Relaxed structures: ScIn

In ScIn, a fraction x of the Sc atoms was replaced by Lu. Every composition used one cell of 8 atoms with 4 of these sites, and the atoms and the lattice relaxed.

ScIn (P4/mmm), relaxed in PBEsol (our DFT code):
{"group": "P4/mmm", "cell": {"a": 3.215, "c": 4.178}, "sites": [["In", "1d", 0.5, 0.5, 0.5], ["Sc", "1a", 0, 0, 0]]}

ScIn (P4/mmm), relaxed in optPBE-vdW (VASP):
{"group": "P4/mmm", "cell": {"a": 3.271, "c": 4.238}, "sites": [["In", "1d", 0.5, 0.5, 0.5], ["Sc", "1a", 0, 0, 0]]}

ScIn (P4/mmm), relaxed in r2SCAN+SOC (our DFT code):
{"group": "P4/mmm", "cell": {"a": 3.238, "c": 4.248}, "sites": [["In", "1d", 0.5, 0.5, 0.5], ["Sc", "1a", 0, 0, 0]]}

LuSc3In4 (I4/mmm), relaxed in PBEsol (our DFT code):
{"group": "I4/mmm", "cell": {"a": 6.491, "c": 8.414}, "sites": [["In", "8f", 0.25, 0.25, 0.25], ["Lu", "2a", 0, 0, 0], ["Sc", "2b", 0, 0, 0.5], ["Sc", "4c", 0, 0.5, 0]]}

LuSc3In4 (I4/mmm), relaxed in optPBE-vdW (VASP):
{"group": "I4/mmm", "cell": {"a": 6.611, "c": 8.537}, "sites": [["In", "8f", 0.25, 0.25, 0.25], ["Lu", "2a", 0, 0, 0], ["Sc", "2b", 0, 0, 0.5], ["Sc", "4c", 0, 0.5, 0]]}

LuSc3In4 (I4/mmm), relaxed in r2SCAN+SOC (our DFT code):
{"group": "I4/mmm", "cell": {"a": 6.54, "c": 8.541}, "sites": [["In", "8f", 0.25, 0.25, 0.25], ["Lu", "2a", 0, 0, 0], ["Sc", "2b", 0, 0, 0.5], ["Sc", "4c", 0, 0.5, 0]]}

LuSc3In4 (I4/mmm), relaxed in HSE06 (our DFT code):
{"group": "I4/mmm", "cell": {"a": 6.548, "c": 8.595}, "sites": [["In", "8f", 0.25, 0.25, 0.25], ["Lu", "2a", 0, 0, 0], ["Sc", "2b", 0, 0, 0.5], ["Sc", "4c", 0, 0.5, 0]]}

LuScIn2 (P4/mmm), relaxed in r2SCAN (our DFT code):
{"group": "P4/mmm", "cell": {"a": 4.668, "c": 4.3}, "sites": [["In", "2e", 0, 0.5, 0.5], ["Lu", "1a", 0, 0, 0], ["Sc", "1c", 0.5, 0.5, 0]]}

LuScIn2 (P4/mmm), relaxed in PBEsol (our DFT code):
{"group": "P4/mmm", "cell": {"a": 4.628, "c": 4.24}, "sites": [["In", "2e", 0, 0.5, 0.5], ["Lu", "1a", 0, 0, 0], ["Sc", "1c", 0.5, 0.5, 0]]}

LuScIn2 (P4/mmm), relaxed in GAM (VASP):
{"group": "P4/mmm", "cell": {"a": 4.839, "c": 4.218}, "sites": [["In", "2e", 0, 0.5, 0.5], ["Lu", "1a", 0, 0, 0], ["Sc", "1c", 0.5, 0.5, 0]]}

LuScIn2 (P4/mmm), relaxed in optPBE-vdW (VASP):
{"group": "P4/mmm", "cell": {"a": 4.72, "c": 4.3}, "sites": [["In", "2e", 0, 0.5, 0.5], ["Lu", "1a", 0, 0, 0], ["Sc", "1c", 0.5, 0.5, 0]]}

LuScIn2 (P4/mmm), relaxed in r2SCAN+SOC (our DFT code):
{"group": "P4/mmm", "cell": {"a": 4.665, "c": 4.295}, "sites": [["In", "2e", 0, 0.5, 0.5], ["Lu", "1a", 0, 0, 0], ["Sc", "1c", 0.5, 0.5, 0]]}

LuScIn2 (P4/mmm), relaxed in HSE06 (our DFT code):
{"group": "P4/mmm", "cell": {"a": 4.692, "c": 4.319}, "sites": [["In", "2e", 0, 0.5, 0.5], ["Lu", "1a", 0, 0, 0], ["Sc", "1c", 0.5, 0.5, 0]]}

Lu3ScIn4 (I4/mmm), relaxed in PBEsol (our DFT code):
{"group": "I4/mmm", "cell": {"a": 6.616, "c": 8.51}, "sites": [["In", "8f", 0.25, 0.25, 0.25], ["Lu", "2a", 0, 0, 0], ["Lu", "4c", 0, 0.5, 0], ["Sc", "2b", 0, 0, 0.5]]}

Lu3ScIn4 (I4/mmm), relaxed in optPBE-vdW (VASP):
{"group": "I4/mmm", "cell": {"a": 6.748, "c": 8.64}, "sites": [["In", "8f", 0.25, 0.25, 0.25], ["Lu", "2a", 0, 0, 0], ["Lu", "4c", 0, 0.5, 0], ["Sc", "2b", 0, 0, 0.5]]}

Lu3ScIn4 (I4/mmm), relaxed in r2SCAN+SOC (our DFT code):
{"group": "I4/mmm", "cell": {"a": 6.667, "c": 8.615}, "sites": [["In", "8f", 0.25, 0.25, 0.25], ["Lu", "2a", 0, 0, 0], ["Lu", "4c", 0, 0.5, 0], ["Sc", "2b", 0, 0, 0.5]]}

Lu3ScIn4 (I4/mmm), relaxed in HSE06 (our DFT code):
{"group": "I4/mmm", "cell": {"a": 6.72, "c": 8.681}, "sites": [["In", "8f", 0.25, 0.25, 0.25], ["Lu", "2a", 0, 0, 0], ["Lu", "4c", 0, 0.5, 0], ["Sc", "2b", 0, 0, 0.5]]}

LuIn (P4/mmm), relaxed in r2SCAN (our DFT code):
{"group": "P4/mmm", "cell": {"a": 3.37, "c": 4.327}, "sites": [["In", "1d", 0.5, 0.5, 0.5], ["Lu", "1a", 0, 0, 0]]}

LuIn (P4/mmm), relaxed in PBEsol (our DFT code):
{"group": "P4/mmm", "cell": {"a": 3.339, "c": 4.274}, "sites": [["In", "1d", 0.5, 0.5, 0.5], ["Lu", "1a", 0, 0, 0]]}

LuIn (P4/mmm), relaxed in optPBE-vdW (VASP):
{"group": "P4/mmm", "cell": {"a": 3.408, "c": 4.343}, "sites": [["In", "1d", 0.5, 0.5, 0.5], ["Lu", "1a", 0, 0, 0]]}

LuIn (P4/mmm), relaxed in r2SCAN+SOC (our DFT code):
{"group": "P4/mmm", "cell": {"a": 3.366, "c": 4.321}, "sites": [["In", "1d", 0.5, 0.5, 0.5], ["Lu", "1a", 0, 0, 0]]}

LuIn (P4/mmm), relaxed in HSE06 (our DFT code):
{"group": "P4/mmm", "cell": {"a": 3.397, "c": 4.368}, "sites": [["In", "1d", 0.5, 0.5, 0.5], ["Lu", "1a", 0, 0, 0]]}
